Relaxed structures: NbVN2

One point defect at a time was put into NbVN2: Nb-on-V antisite (site 2 of 3); V vacancy (site 3 of 3); Nb vacancy (site 1 of 3). The perfect cell has 36 atoms. Its lattice was held, and the atoms relaxed.

A neutral Nb-on-V antisite (site 2 of 3) in NbVN2 (P-6), 36-atom cell, relaxed in PBEsol:
{"group": "R3", "cell": {"a": 8.501, "c": 16.48}, "sites": [["N", "9b", 0.2151, 0.1107, 0.2478], ["N", "9b", 0.2153, 0.1107, 0.0851], ["N", "9b", 0.2156, 0.1107, 0.4185], ["N", "9b", 0.2157, 0.1107, 0.9152], ["N", "9b", 0.2192, 0.7728, 0.4202], ["N", "9b", 0.2192, 0.7729, 0.2465], ["Nb", "3a", 0, 0, 0.6667], ["Nb", "9b", 0.0004, 0.6645, 0.6667], ["Nb", "9b", 0.0005, 0.3338, 0.8333], ["Nb", "9b", 0.0024, 0.3334, 0], ["V", "3a", 0, 0, 0.0002], ["V", "3a", 0, 0, 0.1665], ["V", "3a", 0, 0, 0.3331], ["V", "3a", 0, 0, 0.4985], ["V", "3a", 0, 0, 0.835], ["V", "9b", 0.0002, 0.6673, 0.1667]]}

A neutral V vacancy (site 3 of 3) in NbVN2 (P-6), 36-atom cell, relaxed in PBEsol:
{"group": "R3", "cell": {"a": 8.501, "c": 16.48}, "sites": [["N", "9b", 0.2128, 0.7769, 0.5844], ["N", "9b", 0.2137, 0.7769, 0.4153], ["N", "9b", 0.2156, 0.1112, 0.2473], ["N", "9b", 0.2163, 0.1122, 0.0851], ["N", "9b", 0.2169, 0.1088, 0.42], ["N", "9b", 0.2174, 0.1094, 0.5813], ["Nb", "9b", 0.0004, 0.6686, 0.3334], ["Nb", "9b", 0.0013, 0.3343, 0.3334], ["Nb", "9b", 0.0079, 0.3392, 0.5], ["V", "3a", 0, 0, 0.1655], ["V", "3a", 0, 0, 0.3333], ["V", "3a", 0, 0, 0.5011], ["V", "3a", 0, 0, 0.6738], ["V", "3a", 0, 0, 0.9922], ["V", "9b", 0.006, 0.6687, 0.1667]]}

A neutral Nb vacancy (site 1 of 3) in NbVN2 (P-6), 36-atom cell, relaxed in PBEsol:
{"group": "R3", "cell": {"a": 8.501, "c": 16.48}, "sites": [["N", "9b", 0.2057, 0.7818, 0.4208], ["N", "9b", 0.2064, 0.7815, 0.2458], ["N", "9b", 0.2155, 0.7767, 0.7508], ["N", "9b", 0.2161, 0.7765, 0.5802], ["N", "9b", 0.2187, 0.4376, 0.9168], ["N", "9b", 0.219, 0.4384, 0.0858], ["Nb", "3a", 0, 0, 0.1668], ["Nb", "3a", 0, 0, 0.3357], ["Nb", "3a", 0, 0, 0.5096], ["Nb", "3a", 0, 0, 0.8229], ["Nb", "3a", 0, 0, 0.9975], ["Nb", "9b", 0.0118, 0.3423, 0.3334], ["V", "9b", 0.0013, 0.6653, 0.8333], ["V", "9b", 0.0025, 0.3344, 0.1667], ["V", "9b", 0.0044, 0.6672, 0]]}
